Relaxed structures: MgZn7O8

In MgZn7O8, every Zn atom was replaced by Cu, Cd or Hg. Each began in the structure of MgZn7O8, and the atoms and the lattice relaxed within its symmetry.

MgCd7O8 (P3m1), relaxed in PBEsol:
{"group": "P3m1", "cell": {"a": 3.56, "c": 22.749}, "sites": [["Cd", "1a", 0, 0, 0.1198], ["Cd", "1a", 0, 0, 0.375], ["Cd", "1a", 0, 0, 0.6304], ["Cd", "1c", "2/3", "1/3", 0.2473], ["Cd", "1c", "2/3", "1/3", 0.5027], ["Cd", "1c", "2/3", "1/3", 0.7581], ["Cd", "1c", "2/3", "1/3", 0.9921], ["Mg", "1a", 0, 0, 0.8753], ["O", "1a", 0, 0, 0.0232], ["O", "1a", 0, 0, 0.2786], ["O", "1a", 0, 0, 0.534], ["O", "1a", 0, 0, 0.7891], ["O", "1c", "2/3", "1/3", 0.1509], ["O", "1c", "2/3", "1/3", 0.4063], ["O", "1c", "2/3", "1/3", 0.6615], ["O", "1c", "2/3", "1/3", 0.8951]]}
